Crystal record: Li3Sc3Pd2PtSi3 (Imm2)

This crystal was modelled from LiScPdSi (F-43m) by replacing 33.3% of the Pd by Pt in an ordered pattern.

Quantum ESPRESSO relaxed the cell in PBEsol, with GBRV 1.5 ultrasoft PBEsol pseudopotentials, cutoffs of 45 Ry for the orbitals and 360 Ry for the density, and Gaussian smearing of 0.02 eV. That geometry also served for the hybrid HSE06 (Quantum ESPRESSO). A copy was also relaxed with the machine-learned potential PET-OMAD-S and r2SCAN (VASP).

Computing times, on virtual CPUs of a shared Intel Xeon server
Method | k-points | One run
PBEsol (Quantum ESPRESSO) | 6×6×6 | 2.9 min on 8 CPUs
r2SCAN (VASP) | 6×6×6 | not given
TASK (GPAW) | 6×6×6 | not given
HSE06 (Quantum ESPRESSO) | 3×3×3 | 16 min on 16 CPUs
DD-RSH-CAM (VASP) | 3×3×3 | not given
PET-OMAD-S | n/a | under 1 s on 1 CPU
One run is the wall time to compute the 12-atom cell from scratch, at fixed geometry with those k-points, plus any analysis of its bands, orbitals and charges, which differs between methods. One run of DD-RSH-CAM (VASP) leaves out the run for its permittivity.

Spin-orbit coupling is left out of the properties listed below, though the crystal holds Pt.

The crystal is orthorhombic, Imm2 (No. 44), with a = 4.338 Å, b = 13.016 Å, c = 6.136 Å. Its sites are Li 2a (0, 0, 0.002), 4d (0, 0.3350, 0.999); Si 2b (1/2, 0, 0.251), 4d (0, 0.1661, 0.749); Sc 2b (0, 1/2, 0.253), 4d (0, 0.1680, 0.249); Pt 2a (0, 0, 0.498); Pd 4d (0, 0.3337, 0.501).

Property | PBEsol | HSE06 | PET-OMAD-S | r2SCAN
Band gap (eV) | 0.83 | 1.09 | n/a | 0.89
Formation energy (eV/atom) | −0.855 | n/a | −0.832 | −0.861
Volume per atom (Å³) | 14.44 | n/a | 14.54 | 14.76
Bulk modulus (GPa) | 124 | n/a | 117 | n/a
Harmonic-mean electron mass (m_e) | n/a | n/a | n/a | 1.047
Shear modulus (GPa) | 66 | n/a | 50 | n/a

In PBEsol the gap is indirect; the valence edge is mainly Sc d; the conduction edge is mainly Sc d and Pd d.

At 0 K, PBEsol finds no imaginary vibration at the zone centre.